Relaxed structures: B3Al2P5

In B3Al2P5, one Al atom in 6 (site 1 of 2) was replaced by Ti or Zn. All runs used one cell of 30 atoms, in which the atoms and the lattice relaxed.

B3Al2P5 (Cm), relaxed in PBE (VASP):
{"group": "Cm", "cell": {"a": 5.99, "b": 3.459, "c": 14.779, "beta": 97.76}, "sites": [["Al", "2a", 0.1012, 0.5, 0.8036], ["Al", "2a", 0.2975, 0.5, 0.392], ["B", "2a", 0.0032, 0, 0.0098], ["B", "2a", 0.1995, 0, 0.5985], ["B", "2a", 0.3954, 0, 0.1863], ["P", "2a", 0.0469, 0.5, 0.6407], ["P", "2a", 0.1548, 0, 0.4638], ["P", "2a", 0.2428, 0.5, 0.2286], ["P", "2a", 0.3505, 0, 0.0518], ["P", "2a", 0.4583, 0.5, 0.8749]]}

Ti substituting for Al (site 1 of 2) in B3Al2P5 (Cm), 1 in 6, relaxed in PBE (VASP):
30
Lattice="-5.0848 2.9362 0.0017 5.0843 2.9354 -0.0033 -1.6874 -0.9742 -14.9949" pbc="T T T"
P -3.284 1.911 -13.246
P -0.09 1.906 -13.242
P 3.402 2.072 -13.249
Al 1.705 0.987 -12.027
Al 0.012 3.919 -12.027
Ti -1.691 0.981 -11.89
P 1.698 0.98 -9.581
P 0.003 3.916 -9.581
P -1.693 0.98 -9.45
B -5.075 2.933 -8.914
B -1.693 2.946 -8.916
B 1.69 2.933 -8.915
P -5.059 2.923 -6.932
P 1.672 2.922 -6.934
P -1.694 2.965 -6.934
Al -3.365 1.946 -5.822
Al -0.022 1.944 -5.825
Al 3.392 1.985 -5.826
P -3.385 1.956 -3.434
P -0.003 1.956 -3.438
P 3.39 1.962 -3.438
B -1.694 0.979 -2.801
B 1.696 0.98 -2.812
B 0.001 3.914 -2.812
P -1.691 0.981 -0.828
P 1.693 0.981 -0.836
P 0.001 3.911 -0.836
B -5.083 2.926 -0.221
B -1.703 2.943 -0.223
B 1.705 2.941 -0.221

Zn substituting for Al (site 1 of 2) in B3Al2P5 (Cm), 1 in 6, spin-polarized, relaxed in PBE (VASP):
30
Lattice="-5.1443 2.9684 -0.0004 5.1457 2.9709 0.0008 -1.7171 -0.9914 -14.724" pbc="T T T"
P -3.404 1.962 -12.912
P -0.033 1.961 -12.909
P 3.428 2.011 -12.911
Al 1.713 0.99 -11.831
Al -0.001 3.958 -11.831
Zn -1.719 0.987 -11.729
P -1.715 0.99 -9.426
P 1.715 0.99 -9.433
P 0.001 3.96 -9.433
B -0.008 0.005 -8.81
B -1.714 2.96 -8.81
B 1.724 2.975 -8.81
P -5.141 2.965 -6.832
P -1.716 2.973 -6.832
P 1.71 2.967 -6.831
Al -3.426 1.977 -5.756
Al -0.003 1.978 -5.756
Al 3.43 1.985 -5.755
P -3.429 1.978 -3.37
P -0.001 1.979 -3.371
P 3.43 1.982 -3.37
B -1.715 0.989 -2.744
B 1.715 0.99 -2.746
B 0.001 3.959 -2.746
P -1.715 0.989 -0.774
P 1.715 0.99 -0.775
P 0.001 3.959 -0.775
B 0 0 -0.149
B -1.714 2.969 -0.149
B 1.715 2.97 -0.147
